Relaxed structures: MgZnSeTe

In MgZnSeTe, every Se atom was replaced by O or Po. Each began in the structure of MgZnSeTe, and the atoms and the lattice relaxed within its symmetry.

MgZnSeTe (Cc), relaxed in LDA (GPAW):
{"group": "Cc", "cell": {"a": 8.445, "b": 8.444, "c": 7.195, "beta": 125.14}, "sites": [["Mg", "4a", 0.004, 0.1399, 0.0001], ["Se", "4a", 0.3719, 0.1138, 0.2503], ["Te", "4a", 0.3518, 0.3667, 0.7497], ["Zn", "4a", 0.4779, 0.1151, 0.9999]]}

MgZnPoTe (Cc), relaxed in r2SCAN (our DFT code):
{"group": "Cc", "cell": {"a": 9.069, "b": 9.071, "c": 7.784, "beta": 125.38}, "sites": [["Mg", "4a", 0.2666, 0.3702, 0.4999], ["Po", "4a", 0.1268, 0.3661, 0.7499], ["Te", "4a", 0.1449, 0.1159, 0.2501], ["Zn", "4a", 0.2562, 0.1195, 0.0001]]}

MgZnPoTe (Cc), relaxed in PBEsol (our DFT code):
{"group": "Cc", "cell": {"a": 9.026, "b": 9.03, "c": 7.727, "beta": 125.42}, "sites": [["Mg", "4a", 0.2668, 0.3703, 0.4998], ["Po", "4a", 0.1255, 0.3648, 0.7498], ["Te", "4a", 0.146, 0.1148, 0.2502], ["Zn", "4a", 0.256, 0.1191, 0.0001]]}
